Crystal record: NiZnSi2O6 (C2/c)

The starting structure is Materials Project mp-1258028.

VASP relaxed the atoms and the lattice in PBE+U, with PBE PAW potentials (O, Si, Ni_pv, Zn), a 520 eV cutoff, Gaussian smearing of 0.05 eV, U = 6.2 eV on Ni d and 4×4×5 k-points along the computed cell's own vectors. r2SCAN was run once at that geometry, with no U, from the same starting spins. The spins are collinear and spin–orbit coupling is left out, so no moment has an orbital part. An atom's moment is the part within a sphere round it, so the atoms' moments needn't add up to the cell's. In a test, such moments on V to Ni lay typically 0.2 to 0.4 μB from measured ordered moments. In a test, a search of spin orders like the one below ended with antiparallel spins for three in four known antiferromagnets, and with parallel ones for seven in eight ferromagnets.

Computing times, on virtual CPUs of a shared server
Method | k-points | Work | Runs | Total CPU time
PBE+U (VASP) | 4×4×5 | 1 cell of 20 atoms, relaxed | 4 | 55 min
r2SCAN (VASP) | 4×4×5 | 1 cell of 20 atoms, fixed geometry | 1 | 38 min
A total includes any relaxation, mostly from another method's geometry, and further runs for band edges, spin states, other properties or references, whose cells and meshes can differ.

The PBE+U formation energy is against the pure elements, each relaxed by the same method but with no U on Ni. It includes the fitted corrections of Wang et al. (2021) that the Materials Project uses: −0.687 eV for each O and −2.541 eV for each Ni. In a test on known compounds, such values lay typically 0.05 eV per atom from measured enthalpies, and over 0.18 in one case of ten. It doesn't show whether the crystal is stable against other compounds.

Net spin moment of the 20-atom cell: PBE+U gives 4.00 μB, r2SCAN gives 4.00 μB
Formation energy: PBE+U gives −2.554 eV/atom
Volume: PBE+U gives 11.23 Å³ per atom

In PBE+U the state given has parallel spins, and a gap at the computed k-points. Its spins started with sizes of 3 μB on Ni. The crystal was first relaxed from a start with parallel spins, and one other pattern of signs was then tried at that geometry. The first state is the one given. The other had antiparallel spins that cancel, and lay within 1 meV per atom of Ni of it, above or below. So small a difference leaves the true order open. The relaxation kept the symmetry of the atoms and their starting spins. Any distortions of under 0.02 Å were then averaged out.

The crystal is monoclinic, C2/c (No. 15), with a = 9.817 Å, b = 9.173 Å, c = 5.342 Å, β = 111.0°. These and the sites are of the conventional cell, and the computed one has 20 atoms.

Element | Site | Position | Spin moment in PBE+U (μB) | Spin moment in r2SCAN (μB)
O | 8f | 0.3567, 0.0250, 0.0286 | 0.00 | 0.00
O | 8f | 0.1199, 0.7425, 0.1291 | 0.02 | 0.04
O | 8f | 0.1226, 0.0833, 0.1481 | 0.04 | 0.07
Si | 8f | 0.3028, 0.0854, 0.2676 | 0.00 | 0.00
Ni | 4e | 0, 0.0987, 3/4 | 1.81 | 1.72
Zn | 4e | 0, 0.2377, 1/4 | 0.00 | 0.00